Relaxed structures: Ta2C

In Ta2C, one Ta atom in 18 was replaced by Ni, Ga or Rh. All runs used one cell of 27 atoms, in which the atoms and the lattice relaxed.

Ta2C (P-3m1), relaxed in optPBE-vdW (VASP):
{"group": "P-3m1", "cell": {"a": 3.13, "c": 4.973}, "sites": [["C", "1a", 0, 0, 0], ["Ta", "2d", "1/3", "2/3", 0.7454]]}

Ni substituting for Ta in Ta2C (P-3m1), 1 in 18, relaxed in r2SCAN (our DFT code):
{"group": "R3m", "cell": {"a": 9.293, "c": 14.761}, "sites": [["C", "9b", 0.1085, 0.5542, 0.5543], ["C", "9b", 0.1095, 0.5547, 0.2227], ["C", "9b", 0.1105, 0.5553, 0.8904], ["Ni", "3a", 0, 0, 0.9675], ["Ta", "3a", 0, 0, 0.3086], ["Ta", "3a", 0, 0, 0.6385], ["Ta", "9b", 0.2159, 0.108, 0.1362], ["Ta", "9b", 0.2194, 0.1097, 0.8057], ["Ta", "9b", 0.2217, 0.4434, 0.1384], ["Ta", "18c", 0.0009, 0.3294, 0.9737]]}

Ni substituting for Ta in Ta2C (P-3m1), 1 in 18, relaxed in PBEsol (our DFT code):
{"group": "R3m", "cell": {"a": 9.246, "c": 14.686}, "sites": [["C", "9b", 0.1087, 0.5544, 0.5545], ["C", "9b", 0.1094, 0.5547, 0.2226], ["C", "9b", 0.1105, 0.5552, 0.8905], ["Ni", "3a", 0, 0, 0.9653], ["Ta", "3a", 0, 0, 0.3086], ["Ta", "3a", 0, 0, 0.6384], ["Ta", "9b", 0.2163, 0.1082, 0.1366], ["Ta", "9b", 0.2196, 0.1098, 0.8056], ["Ta", "9b", 0.2218, 0.4436, 0.1386], ["Ta", "18c", 0.0008, 0.3294, 0.9737]]}

Ni substituting for Ta in Ta2C (P-3m1), 1 in 18, relaxed in optPBE-vdW (VASP):
{"group": "R3m", "cell": {"a": 9.357, "c": 14.844}, "sites": [["C", "9b", 0.108, 0.554, 0.5541], ["C", "9b", 0.1096, 0.5548, 0.2226], ["C", "9b", 0.1105, 0.5552, 0.8905], ["Ni", "3a", 0, 0, 0.9692], ["Ta", "3a", 0, 0, 0.3091], ["Ta", "3a", 0, 0, 0.6386], ["Ta", "9b", 0.2158, 0.1079, 0.136], ["Ta", "9b", 0.2193, 0.1096, 0.8054], ["Ta", "9b", 0.2218, 0.4435, 0.1381], ["Ta", "18c", 0.0009, 0.3294, 0.9739]]}

Ni substituting for Ta in Ta2C (P-3m1), 1 in 18, relaxed in HSE06 (our DFT code):
{"group": "R3m", "cell": {"a": 9.275, "c": 14.754}, "sites": [["C", "9b", 0.1086, 0.5543, 0.5545], ["C", "9b", 0.1097, 0.5548, 0.2226], ["C", "9b", 0.1106, 0.5553, 0.8905], ["Ni", "3a", 0, 0, 0.9668], ["Ta", "3a", 0, 0, 0.3082], ["Ta", "3a", 0, 0, 0.6381], ["Ta", "9b", 0.2152, 0.1076, 0.1364], ["Ta", "9b", 0.2194, 0.1097, 0.8062], ["Ta", "9b", 0.2216, 0.4431, 0.1388], ["Ta", "18c", 0.0008, 0.3295, 0.9733]]}

Ga substituting for Ta in Ta2C (P-3m1), 1 in 18, relaxed in r2SCAN (our DFT code):
{"group": "R3m", "cell": {"a": 9.316, "c": 14.835}, "sites": [["C", "9b", 0.1061, 0.553, 0.5527], ["C", "9b", 0.1103, 0.5551, 0.2215], ["C", "9b", 0.111, 0.222, 0.2226], ["Ga", "3a", 0, 0, 0.9919], ["Ta", "3a", 0, 0, 0.3076], ["Ta", "3a", 0, 0, 0.6376], ["Ta", "9b", 0.2191, 0.1095, 0.8049], ["Ta", "9b", 0.2209, 0.1104, 0.1374], ["Ta", "9b", 0.2217, 0.4434, 0.1372], ["Ta", "18c", 0.0002, 0.3297, 0.9723]]}

Ga substituting for Ta in Ta2C (P-3m1), 1 in 18, relaxed in PBEsol (our DFT code):
{"group": "R3m", "cell": {"a": 9.271, "c": 14.766}, "sites": [["C", "9b", 0.1065, 0.5533, 0.5531], ["C", "9b", 0.1102, 0.5551, 0.2214], ["C", "9b", 0.1111, 0.2221, 0.2226], ["Ga", "3a", 0, 0, 0.991], ["Ta", "3a", 0, 0, 0.3075], ["Ta", "3a", 0, 0, 0.6372], ["Ta", "9b", 0.219, 0.1095, 0.805], ["Ta", "9b", 0.2208, 0.1104, 0.1377], ["Ta", "9b", 0.2217, 0.4435, 0.1373], ["Ta", "18c", 0.0001, 0.33, 0.9722]]}

Ga substituting for Ta in Ta2C (P-3m1), 1 in 18, relaxed in optPBE-vdW (VASP):
{"group": "R3m", "cell": {"a": 9.381, "c": 14.927}, "sites": [["C", "9b", 0.1063, 0.5531, 0.5528], ["C", "9b", 0.1103, 0.5551, 0.2213], ["C", "9b", 0.111, 0.2221, 0.2226], ["Ga", "3a", 0, 0, 0.9935], ["Ta", "3a", 0, 0, 0.3079], ["Ta", "3a", 0, 0, 0.6375], ["Ta", "9b", 0.2188, 0.1094, 0.8045], ["Ta", "9b", 0.2213, 0.1107, 0.1375], ["Ta", "9b", 0.2217, 0.4433, 0.1368], ["Ta", "18c", 0.0001, 0.3298, 0.9725]]}

Ga substituting for Ta in Ta2C (P-3m1), 1 in 18, relaxed in HSE06 (our DFT code):
{"group": "R3m", "cell": {"a": 9.299, "c": 14.819}, "sites": [["C", "9b", 0.106, 0.553, 0.5531], ["C", "9b", 0.1104, 0.5552, 0.2215], ["C", "9b", 0.111, 0.2219, 0.2225], ["Ga", "3a", 0, 0, 0.991], ["Ta", "3a", 0, 0, 0.3073], ["Ta", "3a", 0, 0, 0.6373], ["Ta", "9b", 0.2191, 0.1096, 0.8055], ["Ta", "9b", 0.2209, 0.1104, 0.1376], ["Ta", "9b", 0.2217, 0.4433, 0.1374], ["Ta", "18c", 0.0001, 0.3298, 0.972]]}

Rh substituting for Ta in Ta2C (P-3m1), 1 in 18, relaxed in r2SCAN (our DFT code):
{"group": "R3m", "cell": {"a": 9.313, "c": 14.751}, "sites": [["C", "9b", 0.1057, 0.5529, 0.5536], ["C", "9b", 0.1091, 0.5545, 0.2227], ["C", "9b", 0.1111, 0.5555, 0.8898], ["Rh", "3a", 0, 0, 0.973], ["Ta", "3a", 0, 0, 0.308], ["Ta", "3a", 0, 0, 0.6386], ["Ta", "9b", 0.2173, 0.1087, 0.1365], ["Ta", "9b", 0.2201, 0.1101, 0.8053], ["Ta", "9b", 0.2221, 0.4442, 0.1383], ["Ta", "18c", 0.0011, 0.3307, 0.9736]]}

Rh substituting for Ta in Ta2C (P-3m1), 1 in 18, relaxed in PBEsol (our DFT code):
{"group": "R3m", "cell": {"a": 9.265, "c": 14.678}, "sites": [["C", "9b", 0.1064, 0.5532, 0.554], ["C", "9b", 0.1091, 0.5546, 0.2226], ["C", "9b", 0.111, 0.5555, 0.8899], ["Rh", "3a", 0, 0, 0.9714], ["Ta", "3a", 0, 0, 0.3079], ["Ta", "3a", 0, 0, 0.6384], ["Ta", "9b", 0.2175, 0.1088, 0.1367], ["Ta", "9b", 0.2203, 0.1101, 0.8053], ["Ta", "9b", 0.2222, 0.4444, 0.1385], ["Ta", "18c", 0.0009, 0.3307, 0.9735]]}

Rh substituting for Ta in Ta2C (P-3m1), 1 in 18, relaxed in optPBE-vdW (VASP):
{"group": "R3m", "cell": {"a": 9.376, "c": 14.835}, "sites": [["C", "9b", 0.1057, 0.5529, 0.5537], ["C", "9b", 0.1092, 0.5546, 0.2226], ["C", "9b", 0.111, 0.5555, 0.8899], ["Rh", "3a", 0, 0, 0.9739], ["Ta", "3a", 0, 0, 0.3084], ["Ta", "3a", 0, 0, 0.6387], ["Ta", "9b", 0.2173, 0.1087, 0.1362], ["Ta", "9b", 0.22, 0.11, 0.805], ["Ta", "9b", 0.2221, 0.4443, 0.138], ["Ta", "18c", 0.0011, 0.3306, 0.9739]]}

Rh substituting for Ta in Ta2C (P-3m1), 1 in 18, relaxed in HSE06 (our DFT code):
{"group": "R3m", "cell": {"a": 9.287, "c": 14.76}, "sites": [["C", "9b", 0.1061, 0.553, 0.5539], ["C", "9b", 0.1093, 0.5546, 0.2226], ["C", "9b", 0.111, 0.2221, 0.2235], ["Rh", "3a", 0, 0, 0.9702], ["Ta", "3a", 0, 0, 0.308], ["Ta", "3a", 0, 0, 0.6381], ["Ta", "9b", 0.2169, 0.1084, 0.1371], ["Ta", "9b", 0.2201, 0.11, 0.8056], ["Ta", "9b", 0.2219, 0.4438, 0.1387], ["Ta", "18c", 0.001, 0.3307, 0.9733]]}
